Relaxed structures: Nd2NiSi3

In Nd2NiSi3, every Nd atom was replaced by Y, La, Ce or Lu. Each began in the structure of Nd2NiSi3, and the atoms and the lattice relaxed within its symmetry.

Nd2NiSi3 (P-6m2), spin-polarized, relaxed in PBEsol (VASP):
{"group": "P-6m2", "cell": {"a": 3.997, "c": 8.218}, "sites": [["Nd", "2i", "2/3", "1/3", 0.2435], ["Ni", "1a", 0, 0, 0], ["Si", "1b", 0, 0, 0.5], ["Si", "1c", "1/3", "2/3", 0], ["Si", "1d", "1/3", "2/3", 0.5]]}

La2NiSi3 (P-6m2), relaxed in PBEsol (VASP):
{"group": "P-6m2", "cell": {"a": 4.053, "c": 8.557}, "sites": [["La", "2i", "2/3", "1/3", 0.2428], ["Ni", "1a", 0, 0, 0], ["Si", "1b", 0, 0, 0.5], ["Si", "1c", "1/3", "2/3", 0], ["Si", "1d", "1/3", "2/3", 0.5]]}

Ce2NiSi3 (P-6m2), relaxed in PBEsol (VASP):
{"group": "P-6m2", "cell": {"a": 4.032, "c": 7.881}, "sites": [["Ce", "2i", "2/3", "1/3", 0.2413], ["Ni", "1a", 0, 0, 0], ["Si", "1b", 0, 0, 0.5], ["Si", "1c", "1/3", "2/3", 0], ["Si", "1d", "1/3", "2/3", 0.5]]}

La2NiSi3 (P-6m2), held on the lattice of Nd2NiSi3, relaxed in PBEsol (VASP):
{"group": "P-6m2", "cell": {"a": 3.996, "c": 8.219}, "sites": [["La", "2i", "2/3", "1/3", 0.2426], ["Ni", "1a", 0, 0, 0], ["Si", "1b", 0, 0, 0.5], ["Si", "1c", "1/3", "2/3", 0], ["Si", "1d", "1/3", "2/3", 0.5]]}
